Relaxed structures: ZrGeSSe3

Sheets with different numbers of (010) layers were taken from layered ZrGeSSe3, stacked as in the bulk. Indices refer to the conventional cell of the ordered crystal (Cmc21). Each sheet stands free in vacuum, and its atoms and in-plane lattice relaxed.

A sheet of ZrGeSSe3 (Cmc21), 1 layer, relaxed in HSE06+D3 (VASP):
12
Lattice="3.6803 0 0 0 10.3687 0 0 0 20.0968" pbc="T T F"
Se 1.84 5.334 6.541
S 1.84 3.496 7.76
Se 0 7.988 8.003
Zr 0 5.177 8.546
Ge 1.84 8.276 9.609
Se 0 0.779 9.692
Se 1.84 5.963 10.405
Ge 0 3.092 10.488
Zr 1.84 10.362 11.55
Se 1.84 2.804 12.094
S 0 8.681 12.337
Se 0 0.149 13.556

A sheet of ZrGeSSe3 (Cmc21), 1 layer, relaxed in rVV10 (our DFT code):
12
Lattice="3.7452 0 0 0 10.5823 0 0 0 20.0968" pbc="T T F"
Se 1.873 5.437 6.503
S 1.873 3.563 7.768
Se 0 8.135 7.923
Zr 0 5.291 8.543
Ge 1.873 8.459 9.572
Se 0 0.804 9.669
Se 1.873 6.095 10.428
Ge 0 3.168 10.525
Zr 1.873 0 11.553
Se 1.873 2.844 12.174
S 0 8.855 12.329
Se 0 0.146 13.594

A sheet of ZrGeSSe3 (Cmc21), 1 layer, relaxed in r2SCAN+D3(BJ) (our DFT code):
12
Lattice="3.6959 0 0 0 10.4094 0 0 0 20.0968" pbc="T T F"
Se 1.848 5.34 6.554
S 1.848 3.498 7.792
Se 0 8.018 7.985
Zr 0 5.198 8.568
Ge 1.848 8.312 9.588
Se 0 0.806 9.674
Se 1.848 6.011 10.422
Ge 0 3.107 10.508
Zr 1.848 10.403 11.529
Se 1.848 2.813 12.112
S 0 8.703 12.305
Se 0 0.136 13.543

A sheet of ZrGeSSe3 (Cmc21), 2 layers, relaxed in HSE06+D3 (VASP):
24
Lattice="3.6811 0 0 0 10.39 0 0 0 27.5578" pbc="T T F"
Se 1.841 5.362 6.423
S 1.841 3.513 7.625
Se 0 7.995 7.908
Zr 0 5.186 8.427
Ge 1.841 8.277 9.515
Se 0 0.758 9.561
Ge 0 3.078 10.333
Se 1.841 5.958 10.297
Zr 1.841 10.385 11.437
Se 1.841 2.791 11.932
S 0 8.724 12.256
Se 0 0.202 13.432
Se 0 5.397 14.126
S 0 3.529 15.302
Se 1.841 7.986 15.626
Zr 1.841 5.19 16.121
Ge 0 8.273 17.225
Se 1.841 0.763 17.261
Ge 1.841 3.082 18.043
Se 0 5.953 17.997
Zr 0 10.381 19.131
Se 0 2.8 19.65
S 1.841 8.707 19.933
Se 1.841 0.167 21.134

A sheet of ZrGeSSe3 (Cmc21), 2 layers, relaxed in rVV10 (our DFT code):
24
Lattice="3.7508 0 0 0 10.6145 0 0 0 27.5578" pbc="T T F"
Se 1.875 5.485 6.493
S 1.875 3.592 7.729
Se 0 8.15 7.944
Zr 0 5.305 8.528
Se 0 0.769 9.635
Ge 1.875 8.463 9.594
Se 1.875 6.089 10.431
Ge 0 3.145 10.452
Zr 1.875 0.004 11.545
Se 1.875 2.829 12.092
S 0 8.915 12.359
Se 0 0.212 13.583
Se 0 5.519 13.974
S 0 3.608 15.199
Se 1.875 8.137 15.466
Zr 1.875 5.311 16.013
Se 1.875 0.781 17.127
Ge 0 8.452 17.106
Se 0 6.076 17.922
Ge 1.875 3.156 17.964
Zr 0 10.613 19.03
Se 0 2.843 19.613
S 1.875 8.899 19.828
Se 1.875 0.178 21.065

A sheet of ZrGeSSe3 (Cmc21), 2 layers, relaxed in r2SCAN+D3(BJ) (our DFT code):
24
Lattice="3.6979 0 0 0 10.434 0 0 0 27.5578" pbc="T T F"
Se 1.849 5.375 6.554
S 1.849 3.518 7.772
Se 0 8.026 8.008
Zr 0 5.208 8.565
Ge 1.849 8.314 9.612
Se 0 0.78 9.651
Se 1.849 6.006 10.434
Ge 0 3.088 10.458
Zr 1.849 10.431 11.525
Se 1.849 2.797 12.053
S 0 8.753 12.337
Se 0 0.194 13.532
Se 0 5.411 14.025
S 0 3.536 15.221
Se 1.849 8.014 15.505
Zr 1.849 5.214 16.032
Se 1.849 0.789 17.124
Ge 0 8.305 17.1
Ge 1.849 3.097 17.946
Se 0 5.997 17.907
Zr 0 10.425 18.992
Se 0 2.809 19.55
S 1.849 8.735 19.786
Se 1.849 0.158 21.004
